Relaxed structures from a DFT study of a vacancy on In's site in In2O3 (Ia-3); S6-symmetric In site

They can include metastable forms, forms that only their symmetry keeps from distorting, and reference structures, such as a clean host or a free molecule. Many lattices were held, and may come from another functional.

A supercell with the defect (31 In and 48 O atoms, charge -3), relaxed in r2SCAN:
79
Lattice="0 0 -10.1756 0 10.1756 0 10.1756 0 0" pbc="T T T"
In 5.092 0.003 -10.167
In 0.004 5.091 -10.167
In 5.091 5.091 -10.167
In 7.64 7.3 -10.155
In 2.5 8.019 -10.141
O 3.649 1.346 -9.175
O 6.501 3.724 -9.218
O 1.429 6.383 -9.218
O 8.582 8.713 -9.016
O 0.996 3.649 -8.824
O 6.058 6.477 -8.809
O 4.193 8.746 -8.831
O 6.384 0.952 -8.742
O 9.028 1.601 -8.701
O 3.751 4.116 -8.739
O 8.843 5.989 -8.735
O 1.47 9.028 -8.57
In 5.097 2.526 -7.983
In 10.153 7.683 -8.007
In 8.02 0.03 -7.671
In 2.188 5.097 -7.644
In 7.297 5.052 -7.64
In 2.882 10.167 -7.628
In 10.167 2.543 -7.288
In 5.13 7.651 -7.285
O 1.347 0.996 -6.522
O 8.821 4.125 -6.465
O 3.751 6.058 -6.514
O 6.458 9.23 -6.489
O 4.117 1.432 -6.42
O 6.058 3.656 -6.42
O 0.953 6.501 -6.446
O 9.231 8.754 -6.372
O 1.432 3.75 -6.054
O 8.747 1.34 -5.978
O 6.526 6.432 -6.046
O 3.706 8.821 -6.046
In 0.004 0.003 -5.079
In 5.092 0.003 -5.08
In 2.527 2.187 -5.074
In 0.004 5.091 -5.079
In 5.091 5.091 -5.08
In 2.531 7.296 -5.118
In 7.656 7.995 -5.085
In 7.652 2.886 -5.04
O 1.436 8.843 -4.181
O 6.477 1.361 -4.113
O 3.657 3.75 -4.113
O 8.751 6.432 -4.104
O 0.953 1.429 -3.787
O 3.725 0.952 -3.67
O 9.23 3.682 -3.712
O 1.362 6.058 -3.693
O 4.125 6.526 -3.739
O 6.067 8.751 -3.739
O 6.432 4.125 -3.645
O 8.836 9.186 -3.637
In 5.053 2.531 -2.874
In 0.016 7.64 -2.87
In 7.301 0.015 -2.531
In 2.886 5.13 -2.519
In 7.995 5.086 -2.515
In 2.164 10.153 -2.488
In 0.03 2.5 -2.151
In 5.086 7.656 -2.176
O 8.713 1.155 -1.589
O 1.155 8.582 -1.458
O 1.34 4.193 -1.424
O 6.432 6.066 -1.42
O 3.8 9.23 -1.417
O 5.99 1.435 -1.328
O 4.125 3.705 -1.35
O 9.187 6.534 -1.335
O 1.601 1.469 -1.143
O 6.534 8.836 -0.984
O 8.754 3.799 -0.941
O 3.682 6.458 -0.941
In 7.683 2.163 -0.018
In 2.543 2.882 -0.003

A supercell with the defect (63 In and 96 O atoms, charge -3), relaxed in r2SCAN:
159
Lattice="-10.1756 -10.1756 0 -10.1756 0 -10.1756 0 -10.1756 -10.1756" pbc="T T T"
O -11.782 -11.648 -19.191
O -14.316 -13.863 -18.998
O -16.6 -16.231 -18.926
In -12.337 -10.145 -17.854
In -13.061 -15.269 -17.804
In -15.231 -12.7 -17.465
In -10.187 -7.631 -17.473
O -16.597 -14.29 -16.685
O -13.907 -11.12 -16.675
O -8.821 -9.177 -16.669
O -16.231 -18.926 -16.6
O -14.29 -16.685 -16.597
O -11.117 -11.593 -16.539
O -18.926 -16.6 -16.231
O -13.825 -13.912 -16.228
O -11.592 -8.832 -16.152
In -15.251 -15.251 -15.251
In -17.804 -13.06 -15.269
In -12.699 -12.351 -15.269
In -10.168 -10.167 -15.257
In -7.631 -7.966 -15.265
In -12.7 -17.465 -15.231
O -13.864 -18.998 -14.316
O -16.685 -16.597 -14.29
O -11.605 -13.914 -14.284
O -8.736 -11.514 -14.285
O -13.852 -8.826 -14.274
O -11.12 -16.675 -13.907
O -18.998 -14.316 -13.863
O -8.826 -14.274 -13.852
O -16.228 -13.825 -13.912
O -14.284 -11.605 -13.914
O -9.197 -8.74 -13.905
O -11.151 -6.511 -13.909
O -13.912 -16.228 -13.824
O -11.508 -11.138 -13.798
O -6.442 -9.2 -13.841
In -15.269 -17.804 -13.061
In -10.175 -12.714 -13.065
In -12.35 -15.269 -12.699
In -17.465 -15.231 -12.7
In -13.065 -10.175 -12.714
In -7.975 -10.171 -12.72
In -2.879 -10.164 -12.72
In -12.385 -5.087 -12.72
In -15.269 -12.699 -12.351
In -5.087 -12.72 -12.386
In -10.181 -7.631 -12.376
In -10.145 -17.854 -12.337
O -11.648 -19.191 -11.783
O -8.831 -16.152 -11.593
O -13.914 -14.284 -11.605
O -19.191 -11.782 -11.648
O -6.446 -11.154 -11.611
O -16.539 -11.117 -11.593
O -11.518 -9.204 -11.596
O -8.837 -6.066 -11.615
O -11.138 -13.798 -11.508
O -9.204 -11.596 -11.518
O -4.199 -8.759 -11.52
O -14.285 -8.736 -11.514
O -6.077 -6.5 -11.525
O -11.174 -3.683 -11.53
O -6.511 -13.909 -11.151
O -3.683 -11.53 -11.174
O -11.611 -6.446 -11.154
O -11.593 -16.54 -11.117
O -16.675 -13.907 -11.12
O -13.798 -11.508 -11.138
O -8.755 -8.833 -11.148
In -7.631 -17.473 -10.187
In -10.167 -15.257 -10.168
In -12.714 -13.066 -10.175
In -7.631 -12.376 -10.181
In -15.257 -10.168 -10.167
In -10.176 -10.176 -10.176
In -5.094 -10.183 -10.184
In -12.72 -7.975 -10.171
In -2.497 -8.014 -10.206
In -7.637 -7.286 -10.176
In -10.184 -5.094 -10.183
In -5.088 -5.088 -10.176
In -12.72 -2.878 -10.164
In -17.855 -12.337 -10.145
O -8.741 -13.905 -9.197
O -11.596 -11.518 -9.204
O -16.669 -8.821 -9.177
O -6.554 -8.843 -9.213
O -13.841 -6.442 -9.2
O -3.676 -6.444 -9.232
O -8.758 -3.812 -9.235
O -9.177 -16.669 -8.821
O -14.275 -13.852 -8.826
O -16.152 -11.592 -8.831
O -6.066 -11.615 -8.837
O -8.833 -11.147 -8.755
O -3.812 -9.235 -8.759
O -11.148 -8.755 -8.833
O -9.213 -6.553 -8.843
O -11.52 -4.199 -8.759
O -11.514 -14.285 -8.736
O -13.905 -9.197 -8.74
O -1.16 -8.569 -8.703
O -6.437 -6.068 -8.746
O -8.703 -1.16 -8.568
In -10.171 -12.72 -7.975
In -5.082 -7.653 -8.001
In -15.265 -7.631 -7.966
In -10.206 -2.497 -8.014
In -8.001 -5.082 -7.653
In -2.886 -5.121 -7.651
In -7.966 -15.265 -7.631
In -17.473 -10.187 -7.631
In -12.376 -10.181 -7.631
In -7.286 -10.176 -7.637
In -10.176 -7.637 -7.286
In -5.082 -2.547 -7.291
O -8.843 -9.213 -6.553
O -13.909 -11.151 -6.511
O -11.525 -6.077 -6.499
O -1.353 -6.035 -6.488
O -6.44 -4.124 -6.527
O -9.2 -13.84 -6.442
O -11.154 -11.611 -6.446
O -6.068 -8.746 -6.437
O -4.123 -6.527 -6.439
O -9.232 -3.676 -6.444
O -6.499 -11.525 -6.077
O -11.615 -8.838 -6.066
O -8.746 -6.437 -6.068
O -3.666 -3.755 -6.061
O -6.488 -1.353 -6.035
In -12.72 -12.385 -5.087
In -10.183 -10.184 -5.094
In -5.088 -10.176 -5.088
In -7.653 -8.001 -5.082
In -2.547 -7.291 -5.083
In -10.176 -5.088 -5.088
In -5.1 -5.1 -5.1
In 0 -5.088 -5.088
In -7.651 -2.886 -5.121
In -5.088 0 -5.088
O -8.759 -11.52 -4.199
O -6.527 -6.44 -4.124
O -1.425 -3.752 -4.121
O -9.235 -8.758 -3.812
O -6.062 -3.666 -3.755
O -4.12 -1.425 -3.752
O -11.53 -11.174 -3.683
O -6.444 -9.231 -3.677
O -3.754 -6.061 -3.666
In -10.164 -12.72 -2.878
In -5.121 -7.651 -2.886
In -8.014 -10.206 -2.497
In -7.291 -5.083 -2.547
O -6.035 -6.488 -1.353
O -3.752 -4.121 -1.425
O -8.569 -8.703 -1.16
In -5.088 -5.088 0

A supercell with the defect (31 In and 48 O atoms, charge -3), relaxed in HSE06:
79
Lattice="0 0 -10.1514 0 10.1514 0 10.1514 0 0" pbc="T T T"
In 7.619 7.278 -10.138
In 2.491 7.993 -10.125
O 3.635 1.34 -9.159
O 6.479 3.713 -9.202
O 1.42 6.361 -9.202
O 8.552 8.679 -8.989
O 0.992 3.635 -8.811
O 6.041 6.457 -8.795
O 4.181 8.723 -8.818
O 6.361 0.949 -8.731
O 8.989 1.6 -8.679
O 3.737 4.101 -8.729
O 8.818 5.97 -8.723
O 1.472 8.989 -8.552
In 5.079 2.517 -7.974
In 10.125 7.66 -7.993
In 7.993 0.026 -7.66
In 7.274 5.038 -7.63
In 2.177 5.079 -7.635
In 2.873 10.138 -7.619
In 10.138 2.533 -7.278
In 5.114 7.63 -7.274
O 1.34 0.992 -6.517
O 8.795 4.111 -6.457
O 3.736 6.041 -6.505
O 6.438 9.202 -6.479
O 4.101 1.423 -6.415
O 6.041 3.647 -6.415
O 0.949 6.479 -6.438
O 9.202 8.731 -6.361
O 1.423 3.737 -6.05
O 8.723 1.334 -5.97
O 6.505 6.415 -6.041
O 3.695 8.795 -6.041
In 0 0 -5.076
In 5.076 0 -5.076
In 2.517 2.177 -5.072
In 0 5.076 -5.076
In 5.076 5.076 -5.076
In 2.522 7.274 -5.114
In 7.635 7.974 -5.079
In 7.63 2.877 -5.037
O 1.428 8.817 -4.181
O 6.457 1.357 -4.111
O 3.647 3.736 -4.111
O 8.729 6.415 -4.101
O 0.949 1.42 -3.79
O 3.713 0.949 -3.673
O 9.202 3.673 -3.713
O 1.357 6.041 -3.695
O 4.111 6.505 -3.736
O 6.05 8.729 -3.737
O 6.415 4.111 -3.647
O 8.811 9.159 -3.635
In 5.037 2.522 -2.877
In 0.014 7.618 -2.873
In 7.278 0.014 -2.533
In 2.877 5.114 -2.522
In 7.974 5.072 -2.517
In 2.158 10.125 -2.491
In 0.026 2.491 -2.158
In 5.072 7.635 -2.177
O 8.679 1.163 -1.6
O 1.163 8.552 -1.472
O 4.111 3.695 -1.356
O 1.334 4.181 -1.428
O 6.415 6.05 -1.423
O 3.79 9.202 -1.42
O 5.97 1.428 -1.334
O 9.159 6.517 -1.34
O 1.6 1.472 -1.163
O 6.517 8.811 -0.992
O 8.731 3.79 -0.949
O 3.673 6.438 -0.949
In 5.076 0 0
In 7.661 2.158 -0.026
In 2.533 2.873 -0.013
In 0 5.076 0
In 5.076 5.076 0

A supercell with the defect (31 In and 48 O atoms, charge -3), relaxed in PBEsol:
79
Lattice="0 0 -10.1698 0 10.1698 0 10.1698 0 0" pbc="T T T"
In 7.632 7.291 -10.154
In 2.495 8.013 -10.147
O 3.645 1.342 -9.178
O 6.493 3.719 -9.219
O 1.422 6.38 -9.219
O 8.586 8.71 -9.029
O 0.992 3.645 -8.828
O 6.051 6.47 -8.812
O 4.184 8.739 -8.834
O 6.38 0.951 -8.748
O 9.029 1.584 -8.71
O 3.744 4.109 -8.745
O 8.834 5.986 -8.739
O 1.46 9.029 -8.586
In 5.089 2.521 -7.989
In 10.147 7.675 -8.013
In 8.013 0.023 -7.675
In 7.286 5.047 -7.643
In 2.18 5.089 -7.648
In 2.879 10.154 -7.632
In 10.154 2.538 -7.291
In 5.122 7.643 -7.286
O 1.342 0.992 -6.525
O 8.812 4.118 -6.47
O 3.745 6.051 -6.518
O 0.95 6.493 -6.451
O 6.451 9.219 -6.493
O 4.109 1.424 -6.426
O 6.051 3.652 -6.425
O 9.219 8.748 -6.38
O 1.425 3.744 -6.061
O 6.518 6.425 -6.051
O 3.7 8.812 -6.051
O 8.739 1.336 -5.986
In 0 0 -5.085
In 5.085 0 -5.085
In 2.521 2.18 -5.08
In 0 5.085 -5.085
In 5.085 5.085 -5.085
In 2.527 7.286 -5.122
In 7.648 7.989 -5.089
In 7.643 2.884 -5.048
O 1.431 8.834 -4.184
O 6.47 1.358 -4.118
O 3.652 3.745 -4.119
O 8.745 6.426 -4.109
O 0.951 1.422 -3.789
O 3.719 0.95 -3.677
O 9.219 3.677 -3.719
O 6.425 4.119 -3.652
O 1.358 6.051 -3.7
O 4.119 6.518 -3.745
O 6.061 8.745 -3.744
O 8.828 9.178 -3.645
In 5.048 2.527 -2.884
In 0.015 7.632 -2.879
In 7.291 0.015 -2.538
In 2.884 5.122 -2.527
In 7.989 5.08 -2.521
In 2.157 10.147 -2.495
In 0.023 2.495 -2.157
In 5.08 7.648 -2.18
O 8.71 1.141 -1.584
O 1.141 8.586 -1.46
O 4.118 3.7 -1.358
O 1.336 4.184 -1.431
O 6.426 6.061 -1.425
O 3.789 9.219 -1.422
O 5.986 1.431 -1.336
O 9.178 6.525 -1.342
O 1.584 1.46 -1.141
O 8.748 3.789 -0.951
O 3.677 6.451 -0.95
O 6.525 8.828 -0.992
In 5.085 0 0
In 7.675 2.157 -0.023
In 2.538 2.879 -0.015
In 0 5.085 0
In 5.085 5.085 0
